Relaxed structures: Al5P2As3

In Al5P2As3, one Al atom in 15 (next to 4 As) was replaced by Ge or Sn. All runs used one cell of 30 atoms, in which the atoms and the lattice relaxed.

Ge substituting for Al (next to 4 As) in Al5P2As3 (I-4m2), 1 in 15, relaxed in r2SCAN (VASP):
30
Lattice="3.9603 3.9586 0 3.962 -7.9189 0 1.9802 1.9793 -14.0082" pbc="T T T"
P 3.961 -1.98 -12.678
P 7.922 -1.979 -12.674
P 3.96 1.977 -12.674
Al 3.974 -0.001 -11.343
Al 7.908 -0.001 -11.343
Al 3.96 3.959 -11.35
As 5.939 -3.913 -9.921
As 5.941 -0.001 -9.891
As 5.944 3.911 -9.921
Al 5.93 -1.97 -8.447
Ge 1.98 1.979 -8.443
Al 5.952 1.968 -8.447
As 3.961 -1.98 -7
As 7.87 -1.978 -6.969
As 4.013 1.976 -6.969
Al 3.959 -3.946 -5.546
Al 3.963 -0.014 -5.546
Al 3.96 3.959 -5.538
As 5.939 -3.961 -4.116
As 1.984 0 -4.116
As 5.941 -0.001 -4.111
Al 1.978 -1.978 -2.673
Al 5.944 -1.982 -2.673
Al 1.98 1.979 -2.675
P 3.964 -5.942 -1.341
P 3.961 -1.98 -1.341
P 3.958 1.982 -1.341
Al 3.963 -3.962 -0.008
Al 3.96 0.002 -0.008
Al 3.96 3.959 -0.006

Ge substituting for Al (next to 4 As) in Al5P2As3 (I-4m2), 1 in 15, relaxed in PBEsol (GPAW):
30
Lattice="3.9629 3.9624 0 3.9607 -7.9226 0 1.9814 1.9812 -14.0162" pbc="T T T"
P 3.962 -1.98 -12.682
P 7.923 -1.979 -12.683
P 3.963 1.981 -12.683
Al 3.976 0.003 -11.357
Al 7.911 -0.001 -11.357
Al 3.963 3.962 -11.361
As 5.939 -3.925 -9.92
As 5.943 0.001 -9.902
As 5.947 3.927 -9.92
Al 5.932 -1.969 -8.453
Al 5.955 1.971 -8.453
Ge 1.981 1.981 -8.449
As 3.962 -1.98 -7.003
As 7.886 -1.976 -6.985
As 4 1.978 -6.985
Al 3.964 -3.947 -5.549
Al 3.959 -0.013 -5.549
Al 3.963 3.962 -5.544
As 5.942 -3.96 -4.114
As 1.982 0 -4.114
As 5.943 0.001 -4.116
Al 1.979 -1.981 -2.669
Al 5.944 -1.979 -2.669
Al 1.981 1.981 -2.669
P 3.962 -5.943 -1.338
P 3.962 -1.98 -1.339
P 3.961 1.983 -1.338
Al 3.961 -3.962 -0.007
Al 3.962 0.002 -0.007
Al 3.963 3.962 -0.006

Sn substituting for Al (next to 4 As) in Al5P2As3 (I-4m2), 1 in 15, relaxed in r2SCAN (VASP):
30
Lattice="3.974 3.9735 0 3.9693 -7.9423 0 1.987 1.9868 -14.0721" pbc="T T T"
P 3.972 -1.984 -12.764
P 7.949 -1.972 -12.75
P 3.968 1.976 -12.75
Al 3.974 3.974 -11.46
Al 4.002 -0.011 -11.428
Al 7.915 0.016 -11.428
As 5.956 -3.831 -10.039
As 5.961 3.836 -10.039
As 5.959 0.002 -9.944
Al 5.926 -1.951 -8.485
Sn 1.987 1.987 -8.48
Al 5.992 1.956 -8.485
As 3.972 -1.984 -7.026
As 7.803 -1.982 -6.927
As 4.115 1.987 -6.927
Al 3.957 -3.939 -5.541
Al 3.986 -0.03 -5.541
Al 3.974 3.974 -5.507
As 5.944 -3.975 -4.115
As 2 0.006 -4.115
As 5.959 0.002 -4.102
Al 1.981 -1.98 -2.67
Al 5.962 -1.988 -2.67
Al 1.987 1.987 -2.672
P 3.975 -5.961 -1.347
P 3.972 -1.984 -1.348
P 3.968 1.993 -1.347
Al 3.976 -3.974 -0.023
Al 3.968 0.006 -0.023
Al 3.974 3.974 -0.019

Sn substituting for Al (next to 4 As) in Al5P2As3 (I-4m2), 1 in 15, relaxed in PBEsol (GPAW):
30
Lattice="3.9745 3.974 0 3.9701 -7.9436 0 1.9872 1.987 -14.0843" pbc="T T T"
P 3.972 -1.985 -12.774
P 7.949 -1.973 -12.764
P 3.97 1.977 -12.764
Al 3.974 3.974 -11.474
Al 4.005 -0.008 -11.444
Al 7.914 0.012 -11.444
As 5.956 -3.845 -10.044
As 5.96 0.002 -9.956
As 5.963 3.849 -10.044
Al 5.928 -1.953 -8.495
Sn 1.987 1.987 -8.488
Al 5.991 1.957 -8.495
As 3.972 -1.985 -7.032
As 7.816 -1.982 -6.94
As 4.103 1.986 -6.94
Al 3.962 -3.937 -5.545
Al 3.983 -0.032 -5.545
Al 3.974 3.974 -5.512
As 5.946 -3.974 -4.115
As 1.999 0.005 -4.115
As 5.96 0.002 -4.106
Al 1.982 -1.982 -2.668
Al 5.963 -1.988 -2.668
Al 1.987 1.987 -2.669
P 3.975 -5.961 -1.345
P 3.972 -1.985 -1.346
P 3.97 1.992 -1.345
Al 3.975 -3.975 -0.021
Al 3.969 0.005 -0.021
Al 3.974 3.974 -0.019
